Relaxed structures: NiCu

In NiCu, every Ni atom was replaced by Ir or Pt. Each began in the structure of NiCu, and the atoms and the lattice relaxed within its symmetry.

NiCu (P-6m2), relaxed in PBE (VASP):
{"group": "P-6m2", "cell": {"a": 2.509, "c": 4.167}, "sites": [["Cu", "1e", "2/3", "1/3", 0], ["Ni", "1b", 0, 0, 0.5]]}

NiCu (P-6m2), relaxed in SCAN (VASP):
{"group": "P-6m2", "cell": {"a": 2.46, "c": 4.08}, "sites": [["Cu", "1e", "2/3", "1/3", 0], ["Ni", "1b", 0, 0, 0.5]]}

IrCu (P-6m2), relaxed in PBE (VASP):
{"group": "P-6m2", "cell": {"a": 2.683, "c": 4.346}, "sites": [["Cu", "1e", "2/3", "1/3", 0], ["Ir", "1b", 0, 0, 0.5]]}

IrCu (P-6m2), relaxed in SCAN (VASP):
{"group": "P-6m2", "cell": {"a": 2.624, "c": 4.261}, "sites": [["Cu", "1e", "2/3", "1/3", 0], ["Ir", "1b", 0, 0, 0.5]]}

PtCu (P-6m2), relaxed in SCAN (VASP):
{"group": "P-6m2", "cell": {"a": 2.668, "c": 4.298}, "sites": [["Cu", "1e", "2/3", "1/3", 0], ["Pt", "1b", 0, 0, 0.5]]}

IrCu (P-6m2), held on the lattice of NiCu, relaxed in PBE (VASP):
{"group": "P-6m2", "cell": {"a": 2.509, "c": 4.167}, "sites": [["Cu", "1e", "2/3", "1/3", 0], ["Ir", "1b", 0, 0, 0.5]]}

IrCu (P-6m2), held on the lattice of NiCu, relaxed in PBEsol (GPAW):
{"group": "P-6m2", "cell": {"a": 2.471, "c": 4.107}, "sites": [["Cu", "1e", "2/3", "1/3", 0], ["Ir", "1b", 0, 0, 0.5]]}

IrCu (P-6m2), held on the lattice of NiCu, relaxed in SCAN (VASP):
{"group": "P-6m2", "cell": {"a": 2.46, "c": 4.08}, "sites": [["Cu", "1e", "2/3", "1/3", 0], ["Ir", "1b", 0, 0, 0.5]]}
